Crystal record: Cs2MgBr3Cl (Immm)

Cs2MgBr3Cl was derived from Cs2MgCl4 (I4/mmm) by replacing 75% of the Cl by Br in an ordered pattern.

We optimised the atoms and lattice with plane-wave HSE06 in our DFT code, keeping the symmetry. We then ran MS2 (GPAW) on the result. For comparison we relaxed it with r2SCAN (our DFT code) and the machine-learned potential MACE-MPA-0+D3(BJ).

Computing times, on virtual CPUs of a shared AMD EPYC server
Method | k-points | One run
HSE06 (our DFT code) | 5×5×5 | 32 s on 4 CPUs
r2SCAN (our DFT code) | 5×5×5 | 44 s on 1 CPU
MS2 (GPAW) | 5×5×5 | not given
revPBE0 (our DFT code) | 3×3×3 | 43 s on 1 CPU
HSE06+BSE (VASP) | 4×4×4 | not given
MACE-MPA-0+D3(BJ) | n/a | under 1 s on 1 CPU
One run is the wall time to compute the 7-atom cell from scratch, at fixed geometry with those k-points, plus any analysis of its bands, orbitals and charges, which differs between methods. Semilocal runs correct the energies, forces and stresses of revPBE0 (our DFT code) for a coarse k-mesh, and a single run's time leaves them out. The time of a method with +BSE in its name includes its semilocal bands and screening, but not the run whose gap it borrows.

The formation energy's elemental references include the Br2 molecule.

data_Cs2MgBr3Cl
_symmetry_space_group_name_H-M 'Immm'
_symmetry_Int_Tables_number 71
_cell_length_a 5.154
_cell_length_b 5.449
_cell_length_c 17.883
_cell_angle_alpha 90
_cell_angle_beta 90
_cell_angle_gamma 90
loop_
_atom_site_label
_atom_site_fract_x
_atom_site_fract_y
_atom_site_fract_z
Mg1 0 0 0
Cl1 0.5 0 0
Br1 0 0.5 0
Br2 0 0 0.1495
Cs1 0 0 0.3579

Mg has 4 Br at 2.67 to 2.72 and 2 Cl at 2.58 Å.

At 0 K, PBEsol in our DFT code finds no imaginary vibration at the zone centre. Its HSE06 energy of mixing from Cs2MgCl4 and Cs2MgBr4 in the I4/mmm structure is −4 meV/atom.

Property | HSE06 | r2SCAN | MACE-MPA-0+D3(BJ) | MS2
Band gap (eV) | 5.18 | 4.76 | n/a | 4.70
Formation energy (eV/atom) | −1.938 | −2.101 | −2.037 | n/a
Volume per atom (Å³) | 35.87 | 35.38 | 34.90 | n/a
Bulk modulus (GPa) | 16 | 18 | 19 | n/a
Harmonic-mean electron mass (m_e) | n/a | 0.387 | n/a | n/a
Shear modulus (GPa) | 8 | 8 | 8 | n/a
Debye temperature from elasticity (K) | 144 | 144 | 151 | n/a

In HSE06 the gap is indirect. Excitons were added by the Bethe-Salpeter equation (HSE06+BSE, in VASP), on PBEsol bands moved rigidly to the gap of HSE06. The equation's k-mesh and limited bands can put its refractive index 5% off, or 10% near the absorption edge. HSE06's gap is often 1 to 3 eV too narrow in a wide-gap crystal, and about 1 eV in a thin film, which puts the excitons too low by as much, and an index up to 15% too high. In HSE06+BSE, the mean refractive index at 589 nm is 1.88.